CsVO2 (P4/mmm)

CsVO2 was modelled from KVO2 (P4/mmm; itself made from LiVO2 by substitution) by replacing K by Cs.

How was it computed?
PBEsol: plane-wave DFT (GPAW), gave the structure
MACE-MPA-0: machine-learned potential, relaxed for itself
SCAN: meta-GGA DFT (VASP), at the PBEsol geometry

Computing times, on virtual CPUs of a shared server
Method | k-points | One run
PBEsol (GPAW) | 12×12×9 | 2.7 min on 8 CPUs
SCAN (VASP) | 12×12×9 | not given
MACE-MPA-0 | n/a | under 1 s on 1 CPU
One run is the wall time to compute the 4-atom cell from scratch, at fixed geometry with those k-points, plus any analysis of its bands, orbitals and charges, which differs between methods.

A machine-learned potential finds that this structure, once disturbed, distorts and gains at least 1190 meV per atom. The density of states is a broadened average over interpolated bands, and can be 20% or more from the value at the Fermi level itself. PBEsol often misses the gap of magnetic compounds like this one. The Fermi velocity is from interpolated bands, which at times puts it 10 to 20% too low. Bulk CsVO2 was computed with parallel spins. At its relaxed geometry under PBEsol, one antiparallel start ends about 50 meV per magnetic atom lower, so the moment, gap and stability given are not the ground state's.

Where are the atoms?
The crystal is tetragonal (P4/mmm). Its primitive cell in extended XYZ format, in Å:
4
Lattice="3.4933 0 0 0 3.4933 0 0 0 5.4194" pbc="T T T"
O 0 0 2.71
O 1.747 1.747 0
Cs 0 0 0
V 1.747 1.747 2.71

What is known of its stability?
At 0 K, MACE-MPA-0 finds it unstable, with imaginary vibration at the zone centre (down to 316i cm⁻¹).

What does the calculation predict?
Property | Method and value
Formation energy (eV/atom) | PBEsol gives −0.231
Spin moment per atom (μB) | PBEsol gives 0.65, SCAN gives 0.71
Volume per atom (Å³) | PBEsol gives 16.53, MACE-MPA-0 gives 18.78
Bulk modulus (GPa) | MACE-MPA-0 gives 56
Density of states at E_F (states/eV per atom) | PBEsol gives 1.01, SCAN gives 0.76
Mean Fermi velocity (10⁵ m/s) | PBEsol gives 2.2, SCAN gives 2.8

It has no band gap in PBEsol, and the states at the Fermi level are mainly V d and O p.